Relaxed structures: InS

In InS, a fraction x of the S atoms was replaced by Te. Every composition used one cell of 8 atoms with 4 of these sites, and the atoms and the lattice relaxed.

In2TeS (Pmn21), relaxed in PBEsol (VASP):
{"group": "Pmn2_1", "cell": {"a": 4.195, "b": 4.683, "c": 11.139}, "sites": [["In", "2a", 0, 0.6021, 0.8857], ["In", "2a", 0, 0.8083, 0.1228], ["S", "2a", 0, 0.7199, 0.3479], ["Te", "2a", 0, 0.7754, 0.6436]]}

In4Te3S (Pm), relaxed in PBEsol (VASP):
{"group": "Pm", "cell": {"a": 4.516, "b": 4.278, "c": 11.593, "beta": 91.04}, "sites": [["In", "1a", 0.145, 0, 0.1181], ["In", "1a", 0.9212, 0, 0.8897], ["In", "1b", 0.4639, 0.5, 0.6162], ["In", "1b", 0.5237, 0.5, 0.3671], ["S", "1b", 0.4805, 0.5, 0.1458], ["Te", "1a", 0.9869, 0, 0.3538], ["Te", "1a", 0.992, 0, 0.6435], ["Te", "1b", 0.4869, 0.5, 0.8658]]}

In4Te3S (Pm), relaxed in r2SCAN (VASP) (doubtful: it relaxed to a cell whose proportions differ from the given one's by over 8%):
{"group": "Pm", "cell": {"a": 5.104, "b": 4.335, "c": 11.415, "beta": 91.96}, "sites": [["In", "1a", 0.1486, 0, 0.1162], ["In", "1a", 0.9134, 0, 0.8895], ["In", "1b", 0.3989, 0.5, 0.6101], ["In", "1b", 0.5855, 0.5, 0.3745], ["S", "1b", 0.4227, 0.5, 0.1612], ["Te", "1a", 0.0356, 0, 0.6489], ["Te", "1a", 0.947, 0, 0.3437], ["Te", "1b", 0.5482, 0.5, 0.8559]]}

InTe (Pnnm), relaxed in PBEsol (VASP):
{"group": "Pnnm", "cell": {"a": 4.39, "b": 12.056, "c": 4.389}, "sites": [["In", "4g", 0.0023, 0.1208, 0], ["Te", "4g", 0.0012, 0.3633, 0]]}

InTe (Pnnm), relaxed in r2SCAN (VASP):
{"group": "Pnnm", "cell": {"a": 4.45, "b": 12.177, "c": 4.446}, "sites": [["In", "4g", 0.0108, 0.1204, 0], ["Te", "4g", 0.0005, 0.3598, 0]]}

InTe (Pnnm), relaxed in rMS-RPBEl (VASP):
{"group": "Pnnm", "cell": {"a": 4.465, "b": 12.083, "c": 4.45}, "sites": [["In", "4g", 0.0103, 0.1212, 0], ["Te", "4g", 0.0023, 0.3638, 0]]}
